Relaxed structures: Zr3N4

One point defect at a time was put into Zr3N4: N vacancy; F interstitial. The perfect cell has 28 atoms. Its lattice was held, and the atoms relaxed.

A neutral N vacancy in Zr3N4 (I-43d), 28-atom cell, relaxed in r2SCAN (VASP):
{"group": "R3", "cell": {"a": 9.583, "c": 11.737}, "sites": [["N", "3a", 0, 0, 0.0632], ["N", "3a", 0, 0, 0.317], ["N", "3a", 0, 0, 0.8104], ["N", "9b", 0.1217, 0.3808, 0.8125], ["N", "9b", 0.1217, 0.7442, 0.5614], ["N", "9b", 0.1235, 0.7441, 0.062], ["N", "9b", 0.1309, 0.391, 0.3084], ["Zr", "9b", 0.0407, 0.2077, 0.9589], ["Zr", "9b", 0.043, 0.8333, 0.2092], ["Zr", "9b", 0.0432, 0.2131, 0.4541], ["Zr", "9b", 0.0442, 0.8298, 0.713]]}

A neutral N vacancy in Zr3N4 (I-43d), 28-atom cell, relaxed in PBEsol (VASP):
{"group": "R3", "cell": {"a": 9.483, "c": 11.614}, "sites": [["N", "3a", 0, 0, 0.0689], ["N", "3a", 0, 0, 0.323], ["N", "3a", 0, 0, 0.8156], ["N", "9b", 0.1178, 0.7373, 0.5605], ["N", "9b", 0.1183, 0.3834, 0.8109], ["N", "9b", 0.1202, 0.738, 0.0606], ["N", "9b", 0.1277, 0.3945, 0.3065], ["Zr", "9b", 0.0397, 0.2077, 0.959], ["Zr", "9b", 0.0421, 0.8329, 0.209], ["Zr", "9b", 0.0426, 0.213, 0.4543], ["Zr", "9b", 0.0428, 0.8284, 0.7131]]}

A neutral F interstitial in Zr3N4 (I-43d), 28-atom cell, relaxed in r2SCAN (VASP):
{"group": "R3", "cell": {"a": 9.583, "c": 11.737}, "sites": [["F", "3a", 0, 0, 0.2877], ["N", "3a", 0, 0, 0.063], ["N", "3a", 0, 0, 0.4997], ["N", "3a", 0, 0, 0.6175], ["N", "3a", 0, 0, 0.8231], ["N", "9b", 0.1173, 0.3739, 0.3005], ["N", "9b", 0.1188, 0.7393, 0.5544], ["N", "9b", 0.1233, 0.3819, 0.8032], ["N", "9b", 0.1263, 0.7424, 0.0495], ["Zr", "9b", 0.0424, 0.2074, 0.9521], ["Zr", "9b", 0.0451, 0.8339, 0.7072], ["Zr", "9b", 0.0475, 0.8256, 0.1932], ["Zr", "9b", 0.0518, 0.2283, 0.4499]]}

A neutral F interstitial in Zr3N4 (I-43d), 28-atom cell, relaxed in PBEsol (VASP):
{"group": "R3", "cell": {"a": 9.483, "c": 11.614}, "sites": [["F", "3a", 0, 0, 0.291], ["N", "3a", 0, 0, 0.0663], ["N", "3a", 0, 0, 0.5017], ["N", "3a", 0, 0, 0.6188], ["N", "3a", 0, 0, 0.8247], ["N", "9b", 0.1153, 0.3781, 0.2991], ["N", "9b", 0.1175, 0.735, 0.5536], ["N", "9b", 0.1218, 0.3852, 0.8024], ["N", "9b", 0.1242, 0.7372, 0.0481], ["Zr", "9b", 0.0426, 0.2078, 0.9521], ["Zr", "9b", 0.0459, 0.8331, 0.7076], ["Zr", "9b", 0.0476, 0.8263, 0.1938], ["Zr", "9b", 0.0521, 0.2288, 0.4495]]}
